Relaxed structures: Pd2MnTe4

In Pd2MnTe4, one Te atom in 16 was replaced by As or Sb. All runs used one cell of 28 atoms, in which the atoms and the lattice relaxed.

Pd2MnTe4 (I41/amd), spin-polarized, relaxed in PBEsol:
{"group": "I4_1/amd", "origin": 2, "cell": {"a": 7.837, "c": 11.063}, "sites": [["Mn", "4b", 0, 0.25, 0.375], ["Pd", "8c", 0, 0, 0], ["Te", "16h", 0, 0.0137, 0.7566]]}

Pd2MnTe4 (I41/amd), spin-polarized, relaxed in r2SCAN (doubtful):
{"group": "I4_1/amd", "origin": 2, "cell": {"a": 8.051, "c": 11.412}, "sites": [["Mn", "4b", 0, 0.25, 0.375], ["Pd", "8c", 0, 0, 0], ["Te", "16h", 0, 0.0212, 0.7609]]}

Pd2MnTe4 (I41/amd), spin-polarized, relaxed in HSE03 (doubtful):
{"group": "I4_1/amd", "origin": 2, "cell": {"a": 8.085, "c": 11.437}, "sites": [["Mn", "4b", 0, 0.25, 0.375], ["Pd", "8c", 0, 0, 0], ["Te", "16h", 0, 0.0261, 0.7627]]}

Pd2MnTe4 (I41/amd), spin-polarized, relaxed in HSE06 (doubtful):
{"group": "I4_1/amd", "origin": 2, "cell": {"a": 8.071, "c": 11.439}, "sites": [["Mn", "4b", 0, 0.25, 0.375], ["Pd", "8c", 0, 0, 0], ["Te", "16h", 0, 0.0258, 0.763]]}

As substituting for Te in Pd2MnTe4 (I41/amd), 1 in 16, spin-polarized, relaxed in PBEsol:
28
Lattice="-5.4886 0 5.4886 -5.5326 -0.0342 -5.5326 -0.0343 -10.9908 -0.0343" pbc="T T T"
Te -6.858 -9.728 -4.262
Pd -4.177 -9.649 -4.177
Te -4.205 -1.337 -4.205
Te -4.099 -6.966 -4.099
Mn -8.294 -8.272 -2.806
Mn -2.647 -2.627 -2.647
Te -4.084 -9.603 -1.486
Te -1.468 -6.995 -1.468
Te -7.021 -1.457 -1.532
Te -9.751 -9.728 -1.37
Pd -1.402 -9.726 -1.402
Pd -4.149 -6.888 -1.416
Te -6.844 -6.815 -1.355
Te -4.203 -4.171 -1.353
Pd -6.918 -4.128 -1.429
As -1.247 -1.264 -1.247
Mn -5.552 -0.051 -0.063
Mn -0.035 -5.53 -0.035
Pd -6.905 -6.888 1.34
Te -4.222 -6.816 1.267
Te -6.841 -4.171 1.286
Pd -4.154 -4.134 1.335
Pd -1.373 -1.369 1.277
Te -6.975 -9.603 1.404
Te -1.465 -4.044 1.394
Te -4.08 -1.445 1.409
Te -4.095 -4.044 4.024
Pd -4.212 -1.369 4.116

As substituting for Te in Pd2MnTe4 (I41/amd), 1 in 16, spin-polarized, relaxed in r2SCAN (doubtful):
28
Lattice="-5.6424 0 5.6424 -5.683 -0.0214 -5.683 -0.0213 -11.3593 -0.0213" pbc="T T T"
Te -6.978 -10.109 -4.406
Pd -4.269 -9.989 -4.269
Te -4.344 -1.344 -4.344
Te -4.153 -7.262 -4.153
Mn -2.663 -2.676 -2.663
Te -7.261 -1.562 -1.618
Te -4.136 -9.88 -1.548
Te -1.548 -7.276 -1.548
Pd -4.262 -7.117 -1.451
Pd -7.118 -4.248 -1.476
Pd -1.414 -10.046 -1.414
Te -6.993 -6.975 -1.351
Te -4.363 -4.343 -1.365
Te -10.048 -10.109 -1.335
As -1.178 -1.199 -1.178
Mn -5.713 -0.066 -0.07
Mn -0.025 -5.713 -0.025
Te -4.397 -6.971 1.245
Te -7.007 -4.343 1.28
Pd -1.399 -1.41 1.328
Pd -7.094 -7.117 1.381
Pd -4.288 -4.26 1.354
Te -7.191 -9.88 1.506
Te -1.565 -4.126 1.465
Te -4.158 -1.543 1.484
Mn -2.851 -8.508 2.792
Te -4.177 -4.126 4.077
Pd -4.315 -1.41 4.243

As substituting for Te in Pd2MnTe4 (I41/amd), 1 in 16, spin-polarized, relaxed in HSE03 (doubtful):
28
Lattice="-5.6559 0 5.6559 -5.7096 -0.0262 -5.7096 -0.0261 -11.4154 -0.0261" pbc="T T T"
Te -6.977 -10.191 -4.45
Te -4.394 -1.338 -4.394
Pd -4.284 -10.05 -4.284
Te -4.134 -7.338 -4.134
Mn -2.657 -2.676 -2.657
Te -7.316 -1.602 -1.66
Te -4.12 -9.92 -1.579
Te -1.572 -7.339 -1.572
Pd -4.284 -7.159 -1.465
Pd -7.163 -4.268 -1.507
Pd -1.41 -10.086 -1.41
Te -7.012 -6.978 -1.356
Te -4.424 -4.385 -1.366
Te -10.106 -10.191 -1.321
As -1.139 -1.164 -1.139
Mn -5.739 -0.085 -0.083
Mn -0.016 -5.75 -0.016
Te -4.457 -6.974 1.199
Te -7.022 -4.385 1.232
Pd -4.321 -4.282 1.335
Pd -1.399 -1.412 1.345
Pd -7.121 -7.159 1.372
Te -7.235 -9.92 1.536
Te -1.611 -4.122 1.476
Te -4.147 -1.578 1.509
Mn -2.874 -8.538 2.782
Te -4.18 -4.122 4.045
Pd -4.311 -1.412 4.257

As substituting for Te in Pd2MnTe4 (I41/amd), 1 in 16, spin-polarized, relaxed in HSE06 (doubtful):
28
Lattice="-5.6436 0 5.6436 -5.7048 -0.0267 -5.7048 -0.0266 -11.4196 -0.0266" pbc="T T T"
Te -6.968 -10.197 -4.444
Te -4.385 -1.334 -4.385
Pd -4.276 -10.053 -4.276
Te -4.125 -7.345 -4.125
Mn -2.654 -2.672 -2.654
Te -7.311 -1.614 -1.668
Te -4.114 -9.927 -1.574
Te -1.566 -7.348 -1.566
Pd -4.279 -7.161 -1.466
Pd -7.157 -4.27 -1.513
Pd -1.405 -10.09 -1.405
Te -7.009 -6.971 -1.365
Te -4.418 -4.382 -1.371
Te -10.087 -10.197 -1.324
As -1.135 -1.158 -1.135
Mn -5.734 -0.095 -0.09
Mn -0.015 -5.755 -0.015
Te -4.455 -6.971 1.189
Te -7.014 -4.382 1.226
Pd -4.318 -4.284 1.326
Pd -1.395 -1.412 1.341
Pd -7.11 -7.161 1.364
Te -7.218 -9.927 1.53
Te -1.611 -4.123 1.467
Te -4.144 -1.585 1.5
Mn -2.872 -8.537 2.771
Te -4.177 -4.123 4.033
Pd -4.303 -1.412 4.249

Sb substituting for Te in Pd2MnTe4 (I41/amd), 1 in 16, spin-polarized, relaxed in PBEsol:
28
Lattice="-5.5282 0 5.5282 -5.5507 -0.0132 -5.5507 -0.0133 -11.0491 -0.0133" pbc="T T T"
Mn -5.554 -5.536 -5.554
Te -4.251 -1.312 -4.251
Pd -4.176 -9.676 -4.176
Te -4.091 -6.98 -4.091
Mn -2.798 -2.776 -2.798
Te -4.073 -9.619 -1.48
Te -1.462 -6.958 -1.462
Te -6.992 -1.462 -1.464
Pd -1.389 -9.677 -1.389
Pd -4.158 -6.914 -1.4
Pd -6.938 -4.153 -1.41
Te -6.862 -6.85 -1.334
Te -4.238 -4.216 -1.329
Sb -1.302 -1.302 -1.302
Mn -5.537 -0.012 -0.009
Te -1.311 -9.748 1.288
Te -4.238 -6.844 1.29
Te -6.858 -4.216 1.291
Pd -6.928 -6.914 1.37
Pd -4.163 -4.156 1.365
Te -1.468 -4.059 1.436
Pd -1.384 -1.376 1.369
Te -7.008 -9.619 1.456
Te -4.076 -1.466 1.453
Mn -2.774 -8.286 2.754
Te -4.092 -4.059 4.061
Pd -4.159 -1.376 4.145
Te -4.241 -9.748 4.217

Sb substituting for Te in Pd2MnTe4 (I41/amd), 1 in 16, spin-polarized, relaxed in r2SCAN (doubtful):
28
Lattice="-5.684 0 5.684 -5.6917 0.0014 -5.6917 0.0014 -11.4101 0.0014" pbc="T T T"
Mn -5.682 -5.694 -5.682
Te -4.392 -1.313 -4.392
Pd -4.265 -10.001 -4.265
Pd -7.104 -1.413 -4.277
Te -4.139 -7.264 -4.139
Mn -2.837 -2.85 -2.837
Te -4.124 -9.882 -1.535
Te -1.532 -7.227 -1.532
Te -7.207 -1.547 -1.522
Pd -1.405 -9.999 -1.405
Pd -4.264 -7.137 -1.426
Pd -7.126 -4.266 -1.442
Pd -9.961 -1.413 -1.42
Te -7.011 -7.016 -1.327
Te -4.394 -4.394 -1.326
Sb -1.251 -1.251 -1.251
Mn -5.682 -0.008 0.002
Te -1.292 -10.132 1.29
Te -4.401 -7.002 1.283
Te -7.01 -4.394 1.29
Pd -7.11 -7.137 1.42
Pd -4.283 -4.279 1.401
Te -1.554 -4.133 1.52
Te -4.146 -1.553 1.538
Te -7.219 -9.882 1.56
Mn -2.864 -8.563 2.821
Te -4.164 -4.133 4.13
Te -4.394 -10.132 4.392

Sb substituting for Te in Pd2MnTe4 (I41/amd), 1 in 16, spin-polarized, relaxed in HSE03 (doubtful):
28
Lattice="-5.7053 0 5.7053 -5.7087 0.0062 -5.7087 0.0062 -11.4701 0.0062" pbc="T T T"
Mn -5.686 -5.713 -5.686
Te -4.438 -1.298 -4.438
Pd -4.27 -10.057 -4.27
Pd -7.123 -1.413 -4.273
Te -4.112 -7.33 -4.112
Mn -2.836 -2.864 -2.836
Te -4.099 -9.912 -1.557
Te -1.55 -7.279 -1.55
Pd -7.157 -4.281 -1.452
Te -7.243 -1.575 -1.538
Pd -1.396 -10.037 -1.396
Pd -4.278 -7.178 -1.43
Pd -9.978 -1.413 -1.418
Te -7.023 -7.024 -1.317
Te -4.445 -4.443 -1.31
Sb -1.216 -1.217 -1.216
Mn -5.694 -0.006 0.012
Te -1.265 -10.217 1.276
Te -4.454 -7.015 1.252
Te -7.015 -4.443 1.26
Pd -7.135 -7.178 1.427
Pd -4.307 -4.301 1.398
Te -1.593 -4.125 1.546
Te -7.262 -9.912 1.606
Te -4.13 -1.584 1.575
Mn -2.887 -8.609 2.819
Te -4.159 -4.125 4.112
Te -4.429 -10.217 4.44

Sb substituting for Te in Pd2MnTe4 (I41/amd), 1 in 16, spin-polarized, relaxed in HSE06 (doubtful):
28
Lattice="-5.693 0 5.693 -5.7035 0.0082 -5.7035 0.0082 -11.4718 0.0082" pbc="T T T"
Mn -5.675 -5.713 -5.675
Te -6.962 -10.214 -4.426
Te -4.431 -1.298 -4.431
Pd -4.261 -10.06 -4.261
Pd -7.112 -1.411 -4.269
Te -4.101 -7.334 -4.101
Mn -2.83 -2.859 -2.83
Te -4.089 -9.913 -1.551
Te -1.54 -7.281 -1.54
Pd -7.15 -4.281 -1.457
Te -7.234 -1.581 -1.541
Pd -1.39 -10.038 -1.39
Pd -4.272 -7.176 -1.43
Pd -9.962 -1.411 -1.419
Te -10.119 -10.214 -1.269
Te -7.022 -7.017 -1.329
Te -4.439 -4.439 -1.315
Sb -1.209 -1.211 -1.209
Mn -5.683 -0.011 0.01
Te -4.453 -7.011 1.24
Te -7.008 -4.439 1.254
Pd -7.123 -7.176 1.421
Pd -4.304 -4.302 1.389
Te -1.592 -4.125 1.538
Te -7.244 -9.913 1.604
Te -4.123 -1.588 1.57
Mn -2.888 -8.607 2.805
Te -4.155 -4.125 4.101
